Monoclinic Hf2TeS3Cl4 from first principles

Hf2TeS3Cl4 was built from HfS2Cl2 (C2/m) by replacing 25% of the S by Te in an ordered pattern.

Method
r2SCAN+D3(BJ): meta-GGA DFT (VASP), gave the structure
HSE06+D3(BJ): hybrid DFT (VASP), at the r2SCAN+D3(BJ) geometry
rev-vdW-DF2: plane-wave DFT (VASP), relaxed for itself

Computing times, on virtual CPUs of a shared Intel Xeon server
Method | k-points | One run
r2SCAN+D3(BJ) (VASP) | 7×7×6 | 3.1 min on 6 CPUs
rev-vdW-DF2 (VASP) | 7×7×6 | 3 min on 4 CPUs
HSE06+D3(BJ) (VASP) | 4×4×3 | 15 min on 16 CPUs
One run is the wall time to compute the 10-atom cell from scratch, at fixed geometry with those k-points, plus any analysis of its bands, orbitals and charges, which differs between methods.

Spin-orbit coupling is left out of the properties listed below, though the crystal holds Te. The formation energy's elemental references include the S8 molecule. Optical values are for the mean permittivity over polarisations, from direct transitions, broadened by 0.1 eV or more, and lack excitons, local fields and phonons. They have a k-mesh of their own (10×10×8), which can leave them a few per cent off. The onset of absorption is not the band gap. In tests on known crystals, it was typically 23% too low in PBEsol and 8% too low in r2SCAN.

Structure
The crystal is monoclinic (Cm). Its primitive cell in fractional coordinates:
a, b, c = 6.774, 6.774, 6.906 Å; α, β, γ = 100.29°, 100.29°, 124.11°
Te 0.1897 0.1897 0.3744
S 0.8442 0.8442 0.6826
S 0.3231 0.3231 0.0946
S 0.6805 0.6805 0.8891
Cl 0.9927 0.4288 0.762
Cl 0.9841 0.5587 0.2218
Cl 0.5587 0.9841 0.2218
Cl 0.4288 0.9927 0.762
Hf 0.8551 0.1432 0.9958
Hf 0.1432 0.8551 0.9958

Stability
Its r2SCAN+D3(BJ) energy of mixing from HfS2Cl2 and HfTe2Cl2 in the C2/m structure is −9 meV/atom.

Properties
Property | r2SCAN+D3(BJ) | HSE06+D3(BJ) | rev-vdW-DF2
Band gap (eV) | 1.66 | 2.25 | 1.31
Formation energy (eV/atom) | −1.586 | n/a | −1.469
Volume per atom (Å³) | 24.25 | n/a | 24.06
Onset of strong absorption (10 per μm), in eV | 3.32 | n/a | 2.93

In r2SCAN+D3(BJ) the gap is indirect; the valence edge is mainly S p and Te p; the conduction edge is mainly Hf d and S p.